Relaxed structures: CdS

In CdS, a fraction x of the S atoms was replaced by Te. Every composition used one cell of 8 atoms with 4 of these sites, and the atoms and the lattice relaxed.

Cd4TeS3 (P-43m), relaxed in LDA (VASP):
{"group": "P-43m", "cell": {"a": 5.935}, "sites": [["Cd", "4e", 0.2355, 0.2355, 0.7645], ["S", "3d", 0, 0, 0.5], ["Te", "1b", 0.5, 0.5, 0.5]]}

Cd2TeS (P-4m2), relaxed in LDA (VASP):
{"group": "P-4m2", "cell": {"a": 4.32, "c": 6.072}, "sites": [["Cd", "2g", 0, 0.5, 0.2799], ["S", "1d", 0, 0, 0.5], ["Te", "1b", 0.5, 0.5, 0]]}

Cd4Te3S (P-43m), relaxed in LDA (VASP):
{"group": "P-43m", "cell": {"a": 6.259}, "sites": [["Cd", "4e", 0.235, 0.235, 0.235], ["S", "1a", 0, 0, 0], ["Te", "3c", 0, 0.5, 0.5]]}
